Crystal record: YZn3Ru2 (Cmmm)

This crystal was built from YFe5 (P6/mmm) by replacing Fe by Co, then replacing 60% of the Co by Zn in an ordered pattern, then replacing Co by Ru.

How was it computed?
Structure relaxed by r2SCAN in a DFT program. Relaxed separately: the hybrid HSE06, PBEsol and the machine-learned potential PET-OMat-S.

Computing times, on virtual CPUs of a shared AMD EPYC server
Method | k-points | One run
r2SCAN | 8×8×9 | 49 s on 1 CPU
PBEsol | 8×8×9 | 36 s on 1 CPU
r2SCAN+rVV10 | 8×8×9 | 38 s on 1 CPU
HSE06 | 7×7×7 | 59 s on 4 CPUs
PET-OMat-S | n/a | under 1 s on 1 CPU
PBEsol+DMFT (w2dynamics) | 8×8×8 | not given
One run is the wall time to compute the 6-atom cell from scratch, at fixed geometry with those k-points, plus any analysis of its bands, orbitals and charges, which differs between methods. DMFT's k-points and times are for primitive cells, which can have fewer atoms, and one run covers its bands and all the iterations of its loop.

HSE06 tends to make a metal's bands too wide and its moments too large, so a GGA is often nearer to measurement. The density of states is a broadened average over interpolated bands, and can be 20% or more from the value at the Fermi level itself.

Where are the atoms?
{"space_group": "Cmmm (No. 65)", "abc_angstrom": [5.193, 9.082, 4.177], "angles": [90, 90, 90], "sites": [["Zn", "4i", 0, 0.3282, 0], ["Ru", "4f", 0.25, 0.25, 0.5], ["Zn", "2c", 0, 0.5, 0.5], ["Y", "2a", 0, 0, 0]]}

What does the calculation predict?
Property | Method and value
Formation energy (eV/atom) | r2SCAN gives −0.248, HSE06 gives −0.241, PBEsol gives −0.192, PET-OMat-S gives −0.193
Volume per atom (Å³) | r2SCAN gives 16.42, HSE06 gives 16.65, PBEsol gives 16.11, PET-OMat-S gives 16.95
Bulk modulus (GPa) | HSE06 gives 128, PBEsol gives 140, PET-OMat-S gives 117
Density of states at E_F (states/eV per atom) | r2SCAN gives 0.65, HSE06 gives 0.47, PBEsol gives 0.67
Shear modulus (GPa) | HSE06 gives 55, PBEsol gives 57, PET-OMat-S gives 40
Debye temperature from elasticity (K) | HSE06 gives 341, PBEsol gives 346, PET-OMat-S gives 291

It has no band gap in r2SCAN. It has none in HSE06 either. Dynamical mean-field theory (PBEsol+DMFT in w2dynamics; U = 4.7 eV and J = 0.62 eV on Ru d) describes the paramagnet at 600 K. Such results depend on U and J. The paramagnet is a Fermi liquid. It has a mass enhancement of 1.2 and no large unscreened d moment.

What is known of its stability?
At 0 K, r2SCAN finds no imaginary vibration at the zone centre, though HSE06 finds a vibration that is very soft or unstable.